Computed properties of NaCdGa2 (Fm-3m)

NaCdGa2 was modelled from NaCd3 (Fm-3m) by replacing 66.7% of the Cd by Ga in an ordered pattern.

How was it computed?
PBE: plane-wave DFT (GPAW), gave the structure
MACE-MPA-0: machine-learned potential, relaxed for itself
r2SCAN+D4: meta-GGA DFT (VASP), relaxed for itself

Computing times, on virtual CPUs of a shared server
Method | k-points | One run
PBE (GPAW) | 10×10×10 | 41 s on 2 CPUs
r2SCAN+D4 (VASP) | 10×10×10 | not given
MACE-MPA-0 | n/a | under 1 s on 1 CPU
One run is the wall time to compute the 4-atom cell from scratch, at fixed geometry with those k-points, plus any analysis of its bands, orbitals and charges, which differs between methods.

A machine-learned potential finds that this structure, once disturbed, distorts and gains at least 26 meV per atom. The density of states is a broadened average over interpolated bands, and can be 20% or more from the value at the Fermi level itself.

Where are the atoms?
data_NaCdGa2
_symmetry_space_group_name_H-M 'Fm-3m'
_symmetry_Int_Tables_number 225
_cell_length_a 6.98
_cell_length_b 6.98
_cell_length_c 6.98
_cell_angle_alpha 90
_cell_angle_beta 90
_cell_angle_gamma 90
loop_
_atom_site_label
_atom_site_fract_x
_atom_site_fract_y
_atom_site_fract_z
Na1 0 0 0
Ga1 0.25 0.25 0.25
Cd1 0 0 0.5

What is known of its stability?
At 0 K, PBE finds no imaginary vibration at the zone centre, though local-orbital PBE in the program SIESTA finds almost no stiffness against one strain.

What does the calculation predict?
Formation energy (eV/atom): PBE gives −0.012, MACE-MPA-0 gives −0.034, r2SCAN+D4 gives 0.031
Volume per atom (Å³): PBE gives 21.25, MACE-MPA-0 gives 21.66, r2SCAN+D4 gives 19.82
Bulk modulus (GPa): PBE gives 34, MACE-MPA-0 gives 33
Density of states within 0.4 eV of E_F (states/eV per atom): PBE gives 0.43, r2SCAN+D4 gives 0.38
Shear modulus (GPa): PBE gives 6, MACE-MPA-0 gives 9

It has no band gap in PBE, and the states at the Fermi level are mainly Ga p and Ga s.